Crystal record: LiBiGe2O6 (P4/mmm)

This crystal was derived from LiBiSn2O6 (P4/mmm; itself made from PbTiO3 by substitution) by replacing Sn by Hf, then replacing Hf by Ti, then replacing Ti by Ge.

Structure relaxed by PBE in a DFT program. Also run on that structure: the hybrid HSE06. Relaxed separately: the machine-learned potential SevenNet-0 and r2SCAN.

Computing times, on virtual CPUs of a shared Intel Xeon (Granite Rapids) server
Method | k-points | One run
PBE | 8×8×4 | 34 s on 1 CPU
r2SCAN | 8×8×4 | 30 s on 1 CPU
HSE06 | 5×5×2 | 2.1 min on 1 CPU
SevenNet-0 | n/a | under 1 s on 1 CPU
One run is the wall time to compute the 10-atom cell from scratch, at fixed geometry with those k-points, plus any analysis of its bands, orbitals and charges, which differs between methods.

A machine-learned potential finds that this structure, once disturbed, distorts and gains at least 107 meV per atom. The HSE06 k-mesh misses a band edge, which was reached by a step of 0.11 eV along the PBE bands. Spin-orbit coupling is left out of the properties listed below, though the crystal holds Bi.

The crystal is tetragonal (P4/mmm). Its primitive cell in fractional coordinates:
a, b, c = 3.774, 3.774, 7.675 Å; α, β, γ = 90°, 90°, 90°
Li 0 0 0.5
O 0 0.5 0.2354
O 0.5 0 0.2354
O 0.5 0.5 0
O 0 0.5 0.7646
O 0.5 0 0.7646
O 0.5 0.5 0.5
Ge 0.5 0.5 0.2629
Ge 0.5 0.5 0.7371
Bi 0 0 0

Property | PBE | HSE06 | SevenNet-0 | r2SCAN
Band gap (eV) | 0.54 | 2.20 | n/a | 1.68
Formation energy (eV/atom) | −1.391 | n/a | −1.470 | −1.576
Volume per atom (Å³) | 10.93 | n/a | 10.96 | 10.51
Bulk modulus (GPa) | 172 | n/a | 168 | n/a
Harmonic-mean electron mass (m_e) | 0.207 | n/a | n/a | 0.241
Shear modulus (GPa) | 92 | n/a | 91 | n/a
Debye temperature from elasticity (K) | 544 | n/a | 539 | n/a
Highest TO phonon at Γ (cm⁻¹) | 817 | n/a | 818 | n/a

In PBE the gap is indirect; the valence edge is mainly O p; the conduction edge is mainly Ge s and O s.

At 0 K, PBE finds it unstable, with imaginary vibration at the zone centre (down to 226i cm⁻¹).